Sb3Cl14Br (I4/m)

Sb3Cl14Br was built from P3Cl14Br (I4) by replacing P by Sb.

How was it computed?
We optimised the atoms and lattice with plane-wave HSE06 in VASP, keeping the symmetry. For comparison we relaxed it with r2SCAN (VASP) and the machine-learned potential MACE-MPA-0+D3(BJ).

Computing times, on virtual CPUs of a shared Intel Xeon server
Method | k-points | One run
HSE06 (VASP) | 2×2×2 | 7 min on 8 CPUs
r2SCAN (VASP) | 4×4×4 | 4 min on 4 CPUs
r2SCAN+rVV10 (VASP) | 4×4×4 | 9.7 min on 2 CPUs
HLE17 (VASP) | 4×4×4 | 10 min on 2 CPUs
r2SCAN0 (VASP) | 2×2×2 | 3.6 min on 12 CPUs
MACE-MPA-0+D3(BJ) | n/a | under 1 s on 1 CPU
One run is the wall time to compute the 18-atom cell from scratch, at fixed geometry with those k-points, plus any analysis of its bands, orbitals and charges, which differs between methods. Semilocal runs correct the energies, forces and stresses of HSE06 (VASP) for a coarse k-mesh, and a single run's time leaves them out.

A machine-learned potential finds that this structure, once disturbed, distorts and gains at least 38 meV per atom. Spin-orbit coupling is left out of the properties listed below, though the crystal holds Sb. The formation energy's elemental references include the Br2 molecule. The HSE06 k-mesh is coarse, which can put its gap about 0.05 eV off.

Where are the atoms?
The crystal is tetragonal, I4/m (No. 87), with a = 9.458 Å, c = 13.008 Å. Its sites are Sb 2a (0, 0, 0), 4d (0, 1/2, 1/4); Cl 4e (0, 0, 0.1817), 16i (0.306, 0.032, 0.3490), 8h (0.236, 0.087, 0); Br 2b (0, 0, 1/2).

What does the calculation predict?
Band gap (eV): HSE06 gives 1.27, r2SCAN gives 0.94
Formation energy (eV/atom): HSE06 gives −0.607, r2SCAN gives −0.739, MACE-MPA-0+D3(BJ) gives −0.818
Volume per atom (Å³): HSE06 gives 32.32, r2SCAN gives 29.99, MACE-MPA-0+D3(BJ) gives 29.65
Harmonic-mean electron mass (m_e): HSE06 gives 0.397, r2SCAN gives 0.352

In HSE06 the gap is indirect; the conduction edge is mainly Cl p and Sb s. r2SCAN0 typically makes a semiconductor's gap 0.7 eV too wide. The hybrid r2SCAN0 in the program VASP disagrees on the band gap, giving 2.08 eV. HLE17 in the program VASP disagrees on the band gap, giving 0.55 eV.

What is known of its stability?
At 0 K, MACE-MPA-0+D3(BJ) finds a vibration that is very soft or unstable.